Relaxed structures: TlMnSbI6

One point defect at a time was put into TlMnSbI6: I vacancy; H interstitial; Li interstitial. The perfect cell has 27 atoms. Its lattice was held, and the atoms relaxed.

TlMnSbI6 (P312), spin-polarized, relaxed in r2SCAN:
{"group": "P312", "cell": {"a": 7.643, "c": 7.615}, "sites": [["I", "6l", 0.0123, 0.3716, 0.7249], ["Mn", "1d", "1/3", "2/3", 0.5], ["Sb", "1f", "2/3", "1/3", 0.5], ["Tl", "1a", 0, 0, 0]]}

TlMnSbI6 (P312), spin-polarized, relaxed in r2SCAN+rVV10:
{"group": "P312", "cell": {"a": 7.589, "c": 7.389}, "sites": [["I", "6l", 0.0128, 0.3726, 0.7319], ["Mn", "1d", "1/3", "2/3", 0.5], ["Sb", "1f", "2/3", "1/3", 0.5], ["Tl", "1a", 0, 0, 0]]}

A neutral I vacancy in TlMnSbI6 (P312), 27-atom cell, spin-polarized, relaxed in r2SCAN:
26
Lattice="-3.8217 -6.6194 7.615 7.6435 0 7.615 -3.8217 6.6194 7.615" pbc="T T T"
I -1.423 -2.512 5.51
I 2.766 -0.246 5.464
Tl -0.847 2.26 7.262
Tl 7.553 -0.022 7.604
I -2.521 0.005 9.533
I -2.412 -4.247 9.619
I 1.369 2.378 9.698
I -2.363 4.241 9.681
I 1.433 -2.374 9.844
I 4.957 -0.151 9.888
Mn -3.563 -2.019 11.037
Sb 0.027 -4.559 11.423
Mn 3.804 -2.327 11.419
Sb -3.863 2.157 11.434
Mn 0.075 4.262 11.456
Sb 4.046 2.078 11.75
I -4.872 -0.195 13.014
I -1.326 2.307 13.113
I 2.437 -4.201 13.227
I -1.819 -2.652 13.176
I 2.895 -0.189 13.285
I 2.375 4.097 13.259
Tl 0.018 -0.233 15.187
I 1.28 2.308 17.322
I -2.687 -0.138 17.387
I 1.609 -2.506 17.458

A neutral I vacancy in TlMnSbI6 (P312), 27-atom cell, spin-polarized, relaxed in PBEsol:
26
Lattice="-3.7615 -6.5152 7.385 7.5231 0 7.385 -3.7615 6.5152 7.385" pbc="T T T"
I 2.718 -0.27 5.315
I -1.434 -2.476 5.37
Tl -0.862 2.254 6.991
Tl 7.453 -0.022 7.368
I -2.445 -0.011 9.241
I -2.398 -4.147 9.304
I 1.367 2.326 9.405
I -2.308 4.169 9.377
I 1.434 -2.315 9.541
I 4.891 -0.156 9.575
Mn -3.524 -1.985 10.706
Sb 0.022 -4.483 11.089
Mn 3.752 -2.281 11.086
Sb -3.799 2.105 11.077
Mn 0.082 4.195 11.1
Sb 3.985 2.076 11.397
I -4.795 -0.25 12.642
I -1.288 2.293 12.743
I -1.807 -2.626 12.807
I 2.411 -4.111 12.865
I 2.88 -0.206 12.923
I 2.297 4.045 12.894
Tl 0.014 -0.212 14.713
I -2.657 -0.183 16.829
I 1.231 2.283 16.774
I 1.588 -2.454 16.883

A neutral I vacancy in TlMnSbI6 (P312), 27-atom cell, spin-polarized, relaxed in r2SCAN+rVV10:
26
Lattice="-3.7944 -6.5722 7.3888 7.5889 0 7.3888 -3.7944 6.5722 7.3888" pbc="T T T"
I -1.393 -2.454 5.394
I 2.713 -0.234 5.361
Tl -0.844 2.167 6.928
I -2.437 0.002 9.244
I -2.423 -4.22 9.308
I -2.336 4.194 9.347
I 1.371 2.299 9.387
I 1.397 -2.326 9.502
I 4.921 -0.143 9.534
Mn -3.547 -1.995 10.717
Sb 0.014 -4.52 11.09
Mn 3.769 -2.295 11.073
Sb -3.828 2.152 11.105
Mn 0.073 4.225 11.111
Sb 4.035 2.075 11.404
I -4.82 -0.21 12.699
I -1.792 -2.637 12.839
I -1.325 2.313 12.799
I 2.407 -4.132 12.893
I 2.904 -0.18 12.95
I 2.337 4.059 12.919
Tl 0.009 -0.244 14.709
Tl 3.729 6.546 14.735
I -2.679 -0.159 16.829
I 1.253 2.28 16.784
I 1.584 -2.453 16.894

A neutral H interstitial in TlMnSbI6 (P312), 27-atom cell, spin-polarized, relaxed in r2SCAN:
28
Lattice="-3.8217 -6.6194 7.615 7.6435 0 7.615 -3.8217 6.6194 7.615" pbc="T T T"
I 2.851 -0.136 5.471
I -1.33 2.435 5.513
I -1.516 -2.397 5.557
Tl 0.029 -0.011 7.575
Tl -3.815 6.525 7.722
I 1.389 2.502 9.623
I -2.466 -4.185 9.718
I 4.837 -0.099 9.697
I 1.417 -2.281 9.815
I -2.696 -0.088 9.817
I -2.229 4.218 9.856
Mn 0.219 4.641 11.166
Mn 3.826 -2.254 11.42
Mn -3.807 -2.246 11.401
Sb 3.841 2.19 11.379
Sb -0.003 -4.37 11.482
Sb -3.814 2.147 11.578
H -0.425 3.504 12.082
I -5.063 -0.171 13.018
I 2.343 4.31 13
I 2.832 -0.067 13.132
I 2.513 -4.201 13.156
I -1.496 -2.41 13.198
I -1.758 2.219 13.643
Tl 0.156 -0.039 15.281
I 1.55 -2.487 17.241
I -2.758 0.092 17.17
I 1.348 2.514 17.288

A neutral H interstitial in TlMnSbI6 (P312), 27-atom cell, spin-polarized, relaxed in PBEsol:
28
Lattice="-3.7615 -6.5152 7.385 7.5231 0 7.385 -3.7615 6.5152 7.385" pbc="T T T"
I 2.818 -0.19 5.319
I -1.506 -2.348 5.41
I -1.291 2.407 5.378
Tl 0.039 -0.015 7.341
Tl -3.753 6.416 7.494
I 1.333 2.479 9.328
I -2.447 -4.106 9.41
I 4.737 -0.131 9.372
I 1.411 -2.235 9.516
I -2.645 -0.118 9.496
I -2.16 4.153 9.543
Mn 0.241 4.599 10.794
Sb 3.782 2.15 11.044
Sb -0.009 -4.304 11.15
Mn -3.752 -2.208 11.061
Mn 3.772 -2.224 11.08
Sb -3.745 2.117 11.22
H -0.429 3.501 11.709
I -4.992 -0.205 12.635
I 2.276 4.259 12.616
I 2.514 -4.145 12.776
I -1.511 -2.365 12.845
I 2.816 -0.105 12.784
I -1.73 2.213 13.294
Tl 0.147 -0.04 14.811
I -2.756 0.109 16.58
I 1.551 -2.462 16.684
I 1.326 2.495 16.733

A neutral H interstitial in TlMnSbI6 (P312), 27-atom cell, spin-polarized, relaxed in r2SCAN+rVV10:
28
Lattice="-3.7944 -6.5722 7.3888 7.5889 0 7.3888 -3.7944 6.5722 7.3888" pbc="T T T"
I -1.503 -2.38 5.432
I 2.825 -0.163 5.352
I -1.32 2.433 5.409
Tl 0.034 -0.009 7.339
Tl -3.792 6.474 7.505
I 1.375 2.478 9.303
I -2.446 -4.149 9.385
I 4.775 -0.098 9.357
I 1.393 -2.249 9.513
I -2.679 -0.09 9.464
I -2.21 4.18 9.497
Mn 0.228 4.605 10.822
Mn -3.779 -2.221 11.063
Mn 3.799 -2.237 11.086
Sb 3.815 2.175 11.057
Sb -0.008 -4.345 11.153
Sb -3.785 2.142 11.212
H -0.413 3.451 11.72
I -5.03 -0.164 12.663
I 2.324 4.277 12.675
I 2.512 -4.192 12.806
I 2.843 -0.075 12.821
I -1.495 -2.385 12.863
I -1.74 2.231 13.276
Tl 0.151 -0.042 14.824
I -2.754 0.099 16.603
I 1.542 -2.482 16.679
I 1.343 2.519 16.703

A neutral Li interstitial in TlMnSbI6 (P312), 27-atom cell, spin-polarized, relaxed in r2SCAN:
{"group": "R32", "cell": {"a": 13.239, "c": 22.845}, "sites": [["I", "18f", 0.0822, 0.5297, 0.4219], ["I", "18f", 0.0949, 0.5416, 0.7616], ["I", "18f", 0.1063, 0.2265, 0.4258], ["Li", "3b", 0, 0, 0.5], ["Mn", "9e", 0, 0.3294, 0.5], ["Sb", "9e", 0, 0.6621, 0.5], ["Tl", "3a", 0, 0, 0], ["Tl", "6c", 0, 0, 0.3226]]}

A neutral Li interstitial in TlMnSbI6 (P312), 27-atom cell, spin-polarized, relaxed in PBEsol:
{"group": "R32", "cell": {"a": 13.03, "c": 22.155}, "sites": [["I", "18f", 0.0803, 0.5282, 0.4207], ["I", "18f", 0.0939, 0.5386, 0.7603], ["I", "18f", 0.1057, 0.545, 0.0918], ["Li", "3b", 0, 0, 0.5], ["Mn", "9e", 0, 0.3297, 0.5], ["Sb", "9e", 0, 0.663, 0.5], ["Tl", "3a", 0, 0, 0], ["Tl", "6c", 0, 0, 0.3218]]}

A neutral Li interstitial in TlMnSbI6 (P312), 27-atom cell, spin-polarized, relaxed in r2SCAN+rVV10:
{"group": "R32", "cell": {"a": 13.144, "c": 22.166}, "sites": [["I", "18f", 0.079, 0.5285, 0.4187], ["I", "18f", 0.0956, 0.5415, 0.7601], ["I", "18f", 0.1058, 0.5457, 0.0899], ["Li", "3b", 0, 0, 0.5], ["Mn", "9e", 0, 0.3297, 0.5], ["Sb", "9e", 0, 0.6623, 0.5], ["Tl", "3a", 0, 0, 0], ["Tl", "6c", 0, 0, 0.3212]]}
